Relaxed structures: Ga4AsSb3

In Ga4AsSb3, a fraction x of the Ga atoms was replaced by Al. Every composition used one cell of 8 atoms with 4 of these sites, and the atoms and the lattice relaxed.

Ga4AsSb3 (Pmm2), relaxed in HSE06 (our DFT code):
{"group": "Pmm2", "cell": {"a": 4.267, "b": 8.535, "c": 6.008}, "sites": [["As", "1c", 0.5, 0, 0.2505], ["Ga", "1a", 0, 0, 0.024], ["Ga", "1b", 0, 0.5, 0.9921], ["Ga", "2h", 0.5, 0.2367, 0.4915], ["Sb", "1d", 0.5, 0.5, 0.2501], ["Sb", "2g", 0, 0.2428, 0.7502]]}

Ga4AsSb3 (Pmm2), relaxed in optB88-vdW (VASP):
{"group": "Pmm2", "cell": {"a": 4.313, "b": 8.639, "c": 6.066}, "sites": [["As", "1c", 0.5, 0, 0.2507], ["Ga", "1a", 0, 0, 0.024], ["Ga", "1b", 0, 0.5, 0.9915], ["Ga", "2h", 0.5, 0.2367, 0.4913], ["Sb", "1d", 0.5, 0.5, 0.2503], ["Sb", "2g", 0, 0.2427, 0.7504]]}

Ga4AsSb3 (Pmm2), relaxed in TPSS (VASP):
{"group": "Pmm2", "cell": {"a": 4.292, "b": 8.594, "c": 6.045}, "sites": [["As", "1c", 0.5, 0, 0.251], ["Ga", "1a", 0, 0, 0.0241], ["Ga", "1b", 0, 0.5, 0.9914], ["Ga", "2h", 0.5, 0.237, 0.4913], ["Sb", "1d", 0.5, 0.5, 0.25], ["Sb", "2g", 0, 0.2427, 0.7504]]}

AlGa3AsSb3 (Pmm2), relaxed in optB88-vdW (VASP):
{"group": "Pmm2", "cell": {"a": 4.304, "b": 8.64, "c": 6.071}, "sites": [["Al", "1a", 0, 0, 0.0276], ["As", "1c", 0.5, 0, 0.2497], ["Ga", "1b", 0, 0.5, 0.9897], ["Ga", "2h", 0.5, 0.2375, 0.491], ["Sb", "1d", 0.5, 0.5, 0.2493], ["Sb", "2g", 0, 0.2421, 0.7508]]}

Al2Ga2AsSb3 (Pmm2), relaxed in optB88-vdW (VASP):
{"group": "Pmm2", "cell": {"a": 4.313, "b": 8.641, "c": 6.068}, "sites": [["Al", "1a", 0, 0, 0.0266], ["Al", "1b", 0, 0.5, 0.991], ["As", "1c", 0.5, 0, 0.2485], ["Ga", "2h", 0.5, 0.2367, 0.4915], ["Sb", "1d", 0.5, 0.5, 0.2503], ["Sb", "2g", 0, 0.2417, 0.7503]]}

Al2Ga2AsSb3 (Pmm2), relaxed in TPSS (VASP):
{"group": "Pmm2", "cell": {"a": 4.296, "b": 8.607, "c": 6.052}, "sites": [["Al", "1a", 0, 0, 0.0271], ["Al", "1b", 0, 0.5, 0.9907], ["As", "1c", 0.5, 0, 0.2494], ["Ga", "2h", 0.5, 0.2369, 0.4915], ["Sb", "1d", 0.5, 0.5, 0.2508], ["Sb", "2g", 0, 0.2415, 0.7496]]}

Al2Ga2AsSb3 (Pmm2), relaxed in LDA (CP2K):
{"group": "Pmm2", "cell": {"a": 4.226, "b": 8.457, "c": 5.942}, "sites": [["Al", "1a", 0, 0, 0.026], ["Al", "1b", 0, 0.5, 0.9913], ["As", "1c", 0.5, 0, 0.2493], ["Ga", "2h", 0.5, 0.2368, 0.4917], ["Sb", "1d", 0.5, 0.5, 0.2511], ["Sb", "2g", 0, 0.2418, 0.7495]]}

Al3GaAsSb3 (Pmm2), relaxed in optB88-vdW (VASP):
{"group": "Pmm2", "cell": {"a": 4.324, "b": 8.639, "c": 6.075}, "sites": [["Al", "1b", 0, 0.5, 0.9934], ["Al", "2h", 0.5, 0.2348, 0.4908], ["As", "1c", 0.5, 0, 0.2506], ["Ga", "1a", 0, 0, 0.0227], ["Sb", "1d", 0.5, 0.5, 0.2523], ["Sb", "2g", 0, 0.2425, 0.7498]]}

Al4AsSb3 (Pmm2), relaxed in TPSS (VASP):
{"group": "Pmm2", "cell": {"a": 4.304, "b": 8.615, "c": 6.067}, "sites": [["Al", "1a", 0, 0, 0.0265], ["Al", "1b", 0, 0.5, 0.9915], ["Al", "2h", 0.5, 0.2352, 0.4904], ["As", "1c", 0.5, 0, 0.2493], ["Sb", "1d", 0.5, 0.5, 0.2514], ["Sb", "2g", 0, 0.2415, 0.7503]]}
